Relaxed structures: PtN2

In PtN2, one Pt atom in 8 was replaced by Ir or Au. All runs used one cell of 24 atoms, in which the atoms and the lattice relaxed.

PtN2 (Pa-3), relaxed in BEEF-vdW (VASP):
{"group": "Pa-3", "cell": {"a": 4.879}, "sites": [["N", "8c", 0.0836, 0.5836, 0.9164], ["Pt", "4a", 0, 0, 0]]}

Ir substituting for Pt in PtN2 (Pa-3), 1 in 8, relaxed in r2SCAN (VASP):
{"group": "R-3", "cell": {"a": 6.832, "c": 16.752}, "sites": [["Ir", "3a", 0, 0, 0], ["N", "6c", 0, 0, 0.208], ["N", "6c", 0, 0, 0.2921], ["N", "18f", 0.055, 0.7784, 0.5692], ["N", "18f", 0.0551, 0.7806, 0.0687], ["Pt", "3b", 0, 0, 0.5], ["Pt", "9d", 0, 0.5, 0.5], ["Pt", "9e", 0, 0.5, 0]]}

Ir substituting for Pt in PtN2 (Pa-3), 1 in 8, relaxed in PBEsol (VASP):
{"group": "R-3", "cell": {"a": 6.79, "c": 16.65}, "sites": [["Ir", "3a", 0, 0, 0], ["N", "6c", 0, 0, 0.2077], ["N", "6c", 0, 0, 0.2924], ["N", "18f", 0.0542, 0.778, 0.5691], ["N", "18f", 0.0543, 0.7803, 0.0686], ["Pt", "3b", 0, 0, 0.5], ["Pt", "9d", 0, 0.5, 0.5], ["Pt", "9e", 0, 0.5, 0]]}

Ir substituting for Pt in PtN2 (Pa-3), 1 in 8, relaxed in BEEF-vdW (VASP):
{"group": "R-3", "cell": {"a": 6.905, "c": 16.947}, "sites": [["Ir", "3a", 0, 0, 0], ["N", "6c", 0, 0, 0.2086], ["N", "6c", 0, 0, 0.2914], ["N", "18f", 0.0555, 0.6096, 0.2362], ["N", "18f", 0.057, 0.7818, 0.0689], ["Pt", "3b", 0, 0, 0.5], ["Pt", "9d", 0, 0.5, 0.5], ["Pt", "9e", 0, 0.5, 0]]}

Ir substituting for Pt in PtN2 (Pa-3), 1 in 8, relaxed in HSE06 (VASP):
{"group": "R-3", "cell": {"a": 6.774, "c": 16.629}, "sites": [["Ir", "3a", 0, 0, 0], ["N", "6c", 0, 0, 0.2077], ["N", "6c", 0, 0, 0.2923], ["N", "18f", 0.0544, 0.7784, 0.5691], ["N", "18f", 0.0547, 0.7796, 0.0689], ["Pt", "3b", 0, 0, 0.5], ["Pt", "9d", 0, 0.5, 0.5], ["Pt", "9e", 0, 0.5, 0]]}

Ir substituting for Pt in PtN2 (Pa-3), 1 in 8, relaxed in LDA (SIESTA):
{"group": "R-3", "cell": {"a": 6.762, "c": 16.58}, "sites": [["Ir", "3a", 0, 0, 0], ["N", "6c", 0, 0, 0.2069], ["N", "6c", 0, 0, 0.2931], ["N", "18f", 0.0521, 0.7768, 0.5689], ["N", "18f", 0.0522, 0.7795, 0.0683], ["Pt", "3b", 0, 0, 0.5], ["Pt", "9d", 0, 0.5, 0.5], ["Pt", "9e", 0, 0.5, 0]]}

Au substituting for Pt in PtN2 (Pa-3), 1 in 8, relaxed in r2SCAN (VASP) (doubtful):
{"group": "R-3", "cell": {"a": 6.871, "c": 16.846}, "sites": [["Au", "3a", 0, 0, 0], ["N", "6c", 0, 0, 0.2079], ["N", "6c", 0, 0, 0.292], ["N", "18f", 0.0481, 0.6099, 0.738], ["N", "18f", 0.0551, 0.7779, 0.5693], ["Pt", "3b", 0, 0, 0.5], ["Pt", "9d", 0, 0.5, 0.5], ["Pt", "9e", 0, 0.5, 0]]}

Au substituting for Pt in PtN2 (Pa-3), 1 in 8, relaxed in PBEsol (VASP):
{"group": "R-3", "cell": {"a": 6.828, "c": 16.736}, "sites": [["Au", "3a", 0, 0, 0], ["N", "6c", 0, 0, 0.2076], ["N", "6c", 0, 0, 0.2923], ["N", "18f", 0.0485, 0.6108, 0.7379], ["N", "18f", 0.0542, 0.7774, 0.5692], ["Pt", "3b", 0, 0, 0.5], ["Pt", "9d", 0, 0.5, 0.5], ["Pt", "9e", 0, 0.5, 0]]}

Au substituting for Pt in PtN2 (Pa-3), 1 in 8, relaxed in BEEF-vdW (VASP):
{"group": "R-3", "cell": {"a": 6.955, "c": 17.055}, "sites": [["Au", "3a", 0, 0, 0], ["N", "6c", 0, 0, 0.2086], ["N", "6c", 0, 0, 0.2912], ["N", "18f", 0.0464, 0.6077, 0.7384], ["N", "18f", 0.0552, 0.6093, 0.2362], ["Pt", "3b", 0, 0, 0.5], ["Pt", "9d", 0, 0.5, 0.5], ["Pt", "9e", 0, 0.5, 0]]}

Au substituting for Pt in PtN2 (Pa-3), 1 in 8, relaxed in HSE06 (VASP):
{"group": "R-3", "cell": {"a": 6.812, "c": 16.704}, "sites": [["Au", "3a", 0, 0, 0], ["N", "6c", 0, 0, 0.2076], ["N", "6c", 0, 0, 0.2923], ["N", "18f", 0.0484, 0.6105, 0.7379], ["N", "18f", 0.0542, 0.7771, 0.5693], ["Pt", "3b", 0, 0, 0.5], ["Pt", "9d", 0, 0.5, 0.5], ["Pt", "9e", 0, 0.5, 0]]}

Au substituting for Pt in PtN2 (Pa-3), 1 in 8, relaxed in LDA (SIESTA):
{"group": "R-3", "cell": {"a": 6.802, "c": 16.672}, "sites": [["Au", "3a", 0, 0, 0], ["N", "6c", 0, 0, 0.2068], ["N", "6c", 0, 0, 0.293], ["N", "18f", 0.0486, 0.6127, 0.7378], ["N", "18f", 0.052, 0.7764, 0.5689], ["Pt", "3b", 0, 0, 0.5], ["Pt", "9d", 0, 0.5, 0.5], ["Pt", "9e", 0, 0.5, 0]]}
